Relaxed structures: HfZr2Se6

Sheets with different numbers of (001) layers were taken from layered HfZr2Se6, stacked as in the bulk. Indices refer to the conventional cell of the ordered crystal (C2/m). On the hexagonal axes of the simpler crystal in which Zr and Hf aren't told apart, (001) is of the type {0001}. Each sheet stands free in vacuum, and its atoms and in-plane lattice relaxed.

A sheet of HfZr2Se6 (C2/m), 1 layer, relaxed in PBE+D3(BJ) (VASP):
9
Lattice="9.9059 -0.0011 0 -0.7097 3.683 0 0 0 16.2026" pbc="T T F"
Se 4.248 0.819 6.503
Se 0.685 2.042 6.516
Se 7.089 3.276 6.513
Hf 0 0 8.101
Zr 6.371 1.228 8.105
Zr 2.826 2.454 8.097
Se 2.107 0.406 9.689
Se 8.511 1.64 9.687
Se 4.948 2.863 9.699

A sheet of HfZr2Se6 (C2/m), 2 layers, relaxed in PBE+D3(BJ) (VASP):
18
Lattice="9.8837 -0.0019 0 -0.7084 3.6748 0 0 0 22.2548" pbc="T T F"
Se 4.24 0.819 6.492
Se 0.687 2.04 6.502
Se 7.074 3.27 6.498
Hf 0.002 0.002 8.088
Zr 6.359 1.227 8.096
Zr 2.822 2.451 8.092
Se 2.103 0.407 9.681
Se 8.493 1.638 9.675
Se 4.941 2.859 9.692
Se 4.241 0.818 12.563
Se 0.689 2.04 12.58
Se 7.079 3.271 12.574
Hf 0.005 0.002 14.167
Zr 6.36 1.226 14.163
Zr 2.824 2.451 14.159
Se 2.108 0.407 15.756
Se 8.495 1.637 15.753
Se 4.943 2.859 15.763
